Relaxed structures: ScNi2Si2

One point defect at a time was put into ScNi2Si2: Ni-on-Si antisite; Ni vacancy; Si-on-Ni antisite. The perfect cell has 25 atoms. Its lattice was held, and the atoms relaxed.

A neutral Ni-on-Si antisite in ScNi2Si2 (I4/mmm), 25-atom cell, relaxed in PBE (VASP):
{"group": "I4", "cell": {"a": 8.547, "c": 9.588}, "sites": [["Ni", "2a", 0, 0, 0.6006], ["Ni", "4b", 0, 0.5, 0.449], ["Ni", "8c", 0.0985, 0.1978, 0.4477], ["Ni", "8c", 0.1002, 0.2012, 0.951], ["Sc", "2a", 0, 0, 0.1967], ["Sc", "8c", 0.0985, 0.704, 0.6987], ["Si", "2a", 0, 0, 0.8245], ["Si", "8c", 0.1, 0.7001, 0.3202], ["Si", "8c", 0.1016, 0.6991, 0.0775]]}

A neutral Ni vacancy in ScNi2Si2 (I4/mmm), 25-atom cell, relaxed in PBE (VASP):
{"group": "I-4", "cell": {"a": 8.547, "c": 9.588}, "sites": [["Ni", "2b", 0, 0, 0.5], ["Ni", "8g", 0.104, 0.7003, 0.4985], ["Ni", "8g", 0.1044, 0.6938, 0.0028], ["Sc", "2c", 0, 0.5, 0.25], ["Sc", "8g", 0.1025, 0.2022, 0.7505], ["Si", "4f", 0, 0.5, 0.6283], ["Si", "8g", 0.0916, 0.1822, 0.1157], ["Si", "8g", 0.0971, 0.1968, 0.3649]]}

A neutral Si-on-Ni antisite in ScNi2Si2 (I4/mmm), 25-atom cell, relaxed in PBE (VASP):
{"group": "I-4", "cell": {"a": 8.547, "c": 9.588}, "sites": [["Ni", "2b", 0, 0, 0.5], ["Ni", "8g", 0.0968, 0.7076, 0.9985], ["Ni", "8g", 0.1003, 0.6987, 0.5023], ["Sc", "2c", 0, 0.5, 0.25], ["Sc", "8g", 0.0982, 0.1992, 0.7472], ["Si", "2a", 0, 0, 0], ["Si", "4f", 0, 0.5, 0.6288], ["Si", "8g", 0.1, 0.202, 0.3763], ["Si", "8g", 0.1045, 0.2101, 0.1369]]}
